Relaxed structures: K3NbO8

In K3NbO8, every K atom was replaced by Na or Rb. Each began in the structure of K3NbO8, and the atoms and the lattice relaxed within its symmetry.

K3NbO8 (I-42m), relaxed in PBE (VASP):
{"group": "I-42m", "cell": {"a": 6.899, "c": 8.067}, "sites": [["K", "2b", 0, 0, 0.5], ["K", "4d", 0, 0.5, 0.25], ["Nb", "2a", 0, 0, 0], ["O", "8i", 0.1396, 0.1396, 0.8149], ["O", "8i", 0.2116, 0.2116, 0.9799]]}

K3NbO8 (I-42m), relaxed in PBEsol (SIESTA):
{"group": "I-42m", "cell": {"a": 6.773, "c": 7.66}, "sites": [["K", "2b", 0, 0, 0.5], ["K", "4d", 0, 0.5, 0.25], ["Nb", "2a", 0, 0, 0], ["O", "8i", 0.1417, 0.1417, 0.8061], ["O", "8i", 0.214, 0.214, 0.9786]]}

Na3NbO8 (I-42m), relaxed in PBEsol (SIESTA):
{"group": "I-42m", "cell": {"a": 6.198, "c": 7.63}, "sites": [["Na", "2b", 0, 0, 0.5], ["Na", "4d", 0, 0.5, 0.25], ["Nb", "2a", 0, 0, 0], ["O", "8i", 0.1571, 0.1571, 0.8059], ["O", "8i", 0.2321, 0.2321, 0.9821]]}

Rb3NbO8 (I-42m), relaxed in PBE (VASP):
{"group": "I-42m", "cell": {"a": 7.182, "c": 8.264}, "sites": [["Nb", "2a", 0, 0, 0], ["O", "8i", 0.1342, 0.1342, 0.8195], ["O", "8i", 0.2036, 0.2036, 0.9802], ["Rb", "2b", 0, 0, 0.5], ["Rb", "4d", 0, 0.5, 0.25]]}

Rb3NbO8 (I-42m), relaxed in PBEsol (SIESTA):
{"group": "I-42m", "cell": {"a": 7.03, "c": 7.849}, "sites": [["Nb", "2a", 0, 0, 0], ["O", "8i", 0.1369, 0.1369, 0.8113], ["O", "8i", 0.2066, 0.2066, 0.9794], ["Rb", "2b", 0, 0, 0.5], ["Rb", "4d", 0, 0.5, 0.25]]}

Rb3NbO8 (I-42m), held on the lattice of K3NbO8, relaxed in PBE (VASP):
{"group": "I-42m", "cell": {"a": 6.899, "c": 8.067}, "sites": [["Nb", "2a", 0, 0, 0], ["O", "8i", 0.1376, 0.1376, 0.8153], ["O", "8i", 0.2106, 0.2106, 0.9791], ["Rb", "2b", 0, 0, 0.5], ["Rb", "4d", 0, 0.5, 0.25]]}

Rb3NbO8 (I-42m), held on the lattice of K3NbO8, relaxed in PBEsol (SIESTA):
{"group": "I-42m", "cell": {"a": 6.774, "c": 7.659}, "sites": [["Nb", "2a", 0, 0, 0], ["O", "8i", 0.14, 0.14, 0.8071], ["O", "8i", 0.2129, 0.2129, 0.9785], ["Rb", "2b", 0, 0, 0.5], ["Rb", "4d", 0, 0.5, 0.25]]}
